Relaxed structures: YScN2

A uniaxial stress strained YScN2 along [0001]. Positive strain is tensile. Indices refer to the conventional cell of the ordered crystal (P3m1). On the cubic axes of the simpler crystal in which Sc and Y aren't told apart, [0001] is of the type <111>. The atoms and the rest of the lattice relaxed, so that the only stress is the imposed one.

YScN2 (P3m1), +1% uniaxial strain along [0001], relaxed in PBE (Quantum ESPRESSO):
{"group": "P3m1", "cell": {"a": 3.329, "c": 16.482}, "sites": [["N", "1a", 0, 0, 0.0817], ["N", "1a", 0, 0, 0.5914], ["N", "1b", "1/3", "2/3", 0.258], ["N", "1b", "1/3", "2/3", 0.7484], ["N", "1c", "2/3", "1/3", 0.4152], ["N", "1c", "2/3", "1/3", 0.9054], ["Sc", "1a", 0, 0, 0.3366], ["Sc", "1a", 0, 0, 0.8266], ["Sc", "1c", "2/3", "1/3", 0.6701], ["Y", "1b", "1/3", "2/3", 0.5033], ["Y", "1b", "1/3", "2/3", 0.9933], ["Y", "1c", "2/3", "1/3", 0.17]]}

YScN2 (P3m1), +2% uniaxial strain along [0001], relaxed in PBE (Quantum ESPRESSO):
{"group": "P3m1", "cell": {"a": 3.323, "c": 16.646}, "sites": [["N", "1a", 0, 0, 0.0817], ["N", "1a", 0, 0, 0.5913], ["N", "1b", "1/3", "2/3", 0.258], ["N", "1b", "1/3", "2/3", 0.7484], ["N", "1c", "2/3", "1/3", 0.4152], ["N", "1c", "2/3", "1/3", 0.9055], ["Sc", "1a", 0, 0, 0.3366], ["Sc", "1a", 0, 0, 0.8267], ["Sc", "1c", "2/3", "1/3", 0.67], ["Y", "1b", "1/3", "2/3", 0.5033], ["Y", "1b", "1/3", "2/3", 0.9934], ["Y", "1c", "2/3", "1/3", 0.17]]}

YScN2 (P3m1), +3% uniaxial strain along [0001], relaxed in PBE (Quantum ESPRESSO):
{"group": "P3m1", "cell": {"a": 3.318, "c": 16.809}, "sites": [["N", "1a", 0, 0, 0.0817], ["N", "1a", 0, 0, 0.5912], ["N", "1b", "1/3", "2/3", 0.2579], ["N", "1b", "1/3", "2/3", 0.7484], ["N", "1c", "2/3", "1/3", 0.4152], ["N", "1c", "2/3", "1/3", 0.9056], ["Sc", "1a", 0, 0, 0.3365], ["Sc", "1a", 0, 0, 0.8268], ["Sc", "1c", "2/3", "1/3", 0.67], ["Y", "1b", "1/3", "2/3", 0.5032], ["Y", "1b", "1/3", "2/3", 0.9935], ["Y", "1c", "2/3", "1/3", 0.1699]]}

YScN2 (P3m1), +3% uniaxial strain along [0001], other dimensions held, relaxed in PBE (Quantum ESPRESSO):
{"group": "P3m1", "cell": {"a": 3.335, "c": 16.809}, "sites": [["N", "1a", 0, 0, 0.0817], ["N", "1a", 0, 0, 0.5911], ["N", "1b", "1/3", "2/3", 0.2578], ["N", "1b", "1/3", "2/3", 0.7484], ["N", "1c", "2/3", "1/3", 0.4152], ["N", "1c", "2/3", "1/3", 0.9057], ["Sc", "1a", 0, 0, 0.3365], ["Sc", "1a", 0, 0, 0.8269], ["Sc", "1c", "2/3", "1/3", 0.6699], ["Y", "1b", "1/3", "2/3", 0.5032], ["Y", "1b", "1/3", "2/3", 0.9935], ["Y", "1c", "2/3", "1/3", 0.1699]]}
